Relaxed structures: Pt3Ni3GeSi2

Hydrostatic pressure was applied to Pt3Ni3GeSi2. The atoms and the lattice relaxed at each pressure.

Pt3Ni3GeSi2 (I-4m2), relaxed in r2SCAN (VASP):
{"group": "I-4m2", "cell": {"a": 3.794, "c": 17.94}, "sites": [["Ge", "2a", 0, 0, 0], ["Ni", "2c", 0, 0.5, 0.25], ["Ni", "4f", 0, 0.5, 0.0913], ["Pt", "2d", 0, 0.5, 0.75], ["Pt", "4f", 0, 0.5, 0.5875], ["Si", "4e", 0, 0, 0.3314]]}

Pt3Ni3GeSi2 (I-4m2), at 2 GPa, relaxed in r2SCAN (VASP):
{"group": "I-4m2", "cell": {"a": 3.782, "c": 17.868}, "sites": [["Ge", "2a", 0, 0, 0], ["Ni", "2c", 0, 0.5, 0.25], ["Ni", "4f", 0, 0.5, 0.0911], ["Pt", "2d", 0, 0.5, 0.75], ["Pt", "4f", 0, 0.5, 0.5874], ["Si", "4e", 0, 0, 0.3315]]}

Pt3Ni3GeSi2 (I-4m2), at 2 GPa, relaxed in PBEsol (VASP):
{"group": "I-4m2", "cell": {"a": 3.762, "c": 17.885}, "sites": [["Ge", "2a", 0, 0, 0], ["Ni", "2c", 0, 0.5, 0.25], ["Ni", "4f", 0, 0.5, 0.0907], ["Pt", "2d", 0, 0.5, 0.75], ["Pt", "4f", 0, 0.5, 0.5876], ["Si", "4e", 0, 0, 0.3315]]}

Pt3Ni3GeSi2 (I-4m2), at 4 GPa, relaxed in r2SCAN (VASP):
{"group": "I-4m2", "cell": {"a": 3.771, "c": 17.801}, "sites": [["Ge", "2a", 0, 0, 0], ["Ni", "2c", 0, 0.5, 0.25], ["Ni", "4f", 0, 0.5, 0.0909], ["Pt", "2d", 0, 0.5, 0.75], ["Pt", "4f", 0, 0.5, 0.5873], ["Si", "4e", 0, 0, 0.3315]]}

Pt3Ni3GeSi2 (I-4m2), at 4 GPa, relaxed in PBEsol (VASP):
{"group": "I-4m2", "cell": {"a": 3.751, "c": 17.817}, "sites": [["Ge", "2a", 0, 0, 0], ["Ni", "2c", 0, 0.5, 0.25], ["Ni", "4f", 0, 0.5, 0.0905], ["Pt", "2d", 0, 0.5, 0.75], ["Pt", "4f", 0, 0.5, 0.5875], ["Si", "4e", 0, 0, 0.3315]]}

Pt3Ni3GeSi2 (I-4m2), at 6 GPa, relaxed in r2SCAN (VASP):
{"group": "I-4m2", "cell": {"a": 3.761, "c": 17.735}, "sites": [["Ge", "2a", 0, 0, 0], ["Ni", "2c", 0, 0.5, 0.25], ["Ni", "4f", 0, 0.5, 0.0907], ["Pt", "2d", 0, 0.5, 0.75], ["Pt", "4f", 0, 0.5, 0.5872], ["Si", "4e", 0, 0, 0.3316]]}

Pt3Ni3GeSi2 (I-4m2), at 6 GPa, relaxed in PBEsol (VASP):
{"group": "I-4m2", "cell": {"a": 3.741, "c": 17.749}, "sites": [["Ge", "2a", 0, 0, 0], ["Ni", "2c", 0, 0.5, 0.25], ["Ni", "4f", 0, 0.5, 0.0903], ["Pt", "2d", 0, 0.5, 0.75], ["Pt", "4f", 0, 0.5, 0.5874], ["Si", "4e", 0, 0, 0.3315]]}

Pt3Ni3GeSi2 (I-4m2), at 8 GPa, relaxed in r2SCAN (VASP):
{"group": "I-4m2", "cell": {"a": 3.751, "c": 17.672}, "sites": [["Ge", "2a", 0, 0, 0], ["Ni", "2c", 0, 0.5, 0.25], ["Ni", "4f", 0, 0.5, 0.0906], ["Pt", "2d", 0, 0.5, 0.75], ["Pt", "4f", 0, 0.5, 0.5871], ["Si", "4e", 0, 0, 0.3316]]}

Pt3Ni3GeSi2 (I-4m2), at 8 GPa, relaxed in PBEsol (VASP):
{"group": "I-4m2", "cell": {"a": 3.732, "c": 17.687}, "sites": [["Ge", "2a", 0, 0, 0], ["Ni", "2c", 0, 0.5, 0.25], ["Ni", "4f", 0, 0.5, 0.0902], ["Pt", "2d", 0, 0.5, 0.75], ["Pt", "4f", 0, 0.5, 0.5873], ["Si", "4e", 0, 0, 0.3316]]}
